Relaxed structures: Y3InN4

A uniaxial stress strained Y3InN4 along [0001]. Positive strain is tensile. Indices refer to the conventional cell of the ordered crystal (R-3m). On the cubic axes of the simpler crystal in which In and Y aren't told apart, [0001] is of the type <111>. The atoms and the rest of the lattice relaxed, so that the only stress is the imposed one.

Y3InN4 (R-3m), relaxed in LDA (VASP):
{"group": "R-3m", "cell": {"a": 3.397, "c": 32.488}, "sites": [["In", "3a", 0, 0, 0], ["N", "6c", 0, 0, 0.1238], ["N", "6c", 0, 0, 0.3735], ["Y", "3b", 0, 0, 0.5], ["Y", "6c", 0, 0, 0.2527]]}

Y3InN4 (R-3m), -0.8% uniaxial strain along [0001], relaxed in r2SCAN (VASP):
{"group": "R-3m", "cell": {"a": 3.448, "c": 32.784}, "sites": [["In", "3a", 0, 0, 0], ["N", "6c", 0, 0, 0.1238], ["N", "6c", 0, 0, 0.3734], ["Y", "3b", 0, 0, 0.5], ["Y", "6c", 0, 0, 0.2526]]}

Y3InN4 (R-3m), -0.8% uniaxial strain along [0001], relaxed in PBEsol (Quantum ESPRESSO):
{"group": "R-3m", "cell": {"a": 3.427, "c": 32.481}, "sites": [["In", "3a", 0, 0, 0], ["N", "6c", 0, 0, 0.1238], ["N", "6c", 0, 0, 0.3735], ["Y", "3b", 0, 0, 0.5], ["Y", "6c", 0, 0, 0.2527]]}

Y3InN4 (R-3m), -0.8% uniaxial strain along [0001], relaxed in LDA (SIESTA):
{"group": "R-3m", "cell": {"a": 3.41, "c": 32.28}, "sites": [["In", "3a", 0, 0, 0], ["N", "6c", 0, 0, 0.1238], ["N", "6c", 0, 0, 0.3737], ["Y", "3b", 0, 0, 0.5], ["Y", "6c", 0, 0, 0.2527]]}

Y3InN4 (R-3m), -1.6% uniaxial strain along [0001], relaxed in r2SCAN (VASP):
{"group": "R-3m", "cell": {"a": 3.454, "c": 32.52}, "sites": [["In", "3a", 0, 0, 0], ["N", "6c", 0, 0, 0.1238], ["N", "6c", 0, 0, 0.3734], ["Y", "3b", 0, 0, 0.5], ["Y", "6c", 0, 0, 0.2527]]}

Y3InN4 (R-3m), -1.6% uniaxial strain along [0001], relaxed in PBEsol (Quantum ESPRESSO):
{"group": "R-3m", "cell": {"a": 3.433, "c": 32.219}, "sites": [["In", "3a", 0, 0, 0], ["N", "6c", 0, 0, 0.1237], ["N", "6c", 0, 0, 0.3735], ["Y", "3b", 0, 0, 0.5], ["Y", "6c", 0, 0, 0.2528]]}

Y3InN4 (R-3m), -1.6% uniaxial strain along [0001], relaxed in LDA (SIESTA):
{"group": "R-3m", "cell": {"a": 3.416, "c": 32.019}, "sites": [["In", "3a", 0, 0, 0], ["N", "6c", 0, 0, 0.1238], ["N", "6c", 0, 0, 0.3737], ["Y", "3b", 0, 0, 0.5], ["Y", "6c", 0, 0, 0.2527]]}

Y3InN4 (R-3m), -2.4% uniaxial strain along [0001], relaxed in r2SCAN (VASP):
{"group": "R-3m", "cell": {"a": 3.461, "c": 32.255}, "sites": [["In", "3a", 0, 0, 0], ["N", "6c", 0, 0, 0.1237], ["N", "6c", 0, 0, 0.3734], ["Y", "3b", 0, 0, 0.5], ["Y", "6c", 0, 0, 0.2528]]}

Y3InN4 (R-3m), -2.4% uniaxial strain along [0001], relaxed in PBEsol (Quantum ESPRESSO):
{"group": "R-3m", "cell": {"a": 3.439, "c": 31.957}, "sites": [["In", "3a", 0, 0, 0], ["N", "6c", 0, 0, 0.1237], ["N", "6c", 0, 0, 0.3735], ["Y", "3b", 0, 0, 0.5], ["Y", "6c", 0, 0, 0.2529]]}

Y3InN4 (R-3m), -2.4% uniaxial strain along [0001], relaxed in LDA (VASP):
{"group": "R-3m", "cell": {"a": 3.417, "c": 31.692}, "sites": [["In", "3a", 0, 0, 0], ["N", "6c", 0, 0, 0.1237], ["N", "6c", 0, 0, 0.3735], ["Y", "3b", 0, 0, 0.5], ["Y", "6c", 0, 0, 0.2529]]}

Y3InN4 (R-3m), -2.4% uniaxial strain along [0001], other dimensions held, relaxed in r2SCAN (VASP):
{"group": "R-3m", "cell": {"a": 3.443, "c": 32.255}, "sites": [["In", "3a", 0, 0, 0], ["N", "6c", 0, 0, 0.1237], ["N", "6c", 0, 0, 0.3733], ["Y", "3b", 0, 0, 0.5], ["Y", "6c", 0, 0, 0.2528]]}

Y3InN4 (R-3m), -2.4% uniaxial strain along [0001], other dimensions held, relaxed in PBEsol (Quantum ESPRESSO):
{"group": "R-3m", "cell": {"a": 3.421, "c": 31.957}, "sites": [["In", "3a", 0, 0, 0], ["N", "6c", 0, 0, 0.1237], ["N", "6c", 0, 0, 0.3734], ["Y", "3b", 0, 0, 0.5], ["Y", "6c", 0, 0, 0.2528]]}

Y3InN4 (R-3m), -2.4% uniaxial strain along [0001], other dimensions held, relaxed in LDA (SIESTA):
{"group": "R-3m", "cell": {"a": 3.404, "c": 31.759}, "sites": [["In", "3a", 0, 0, 0], ["N", "6c", 0, 0, 0.1237], ["N", "6c", 0, 0, 0.3736], ["Y", "3b", 0, 0, 0.5], ["Y", "6c", 0, 0, 0.2528]]}
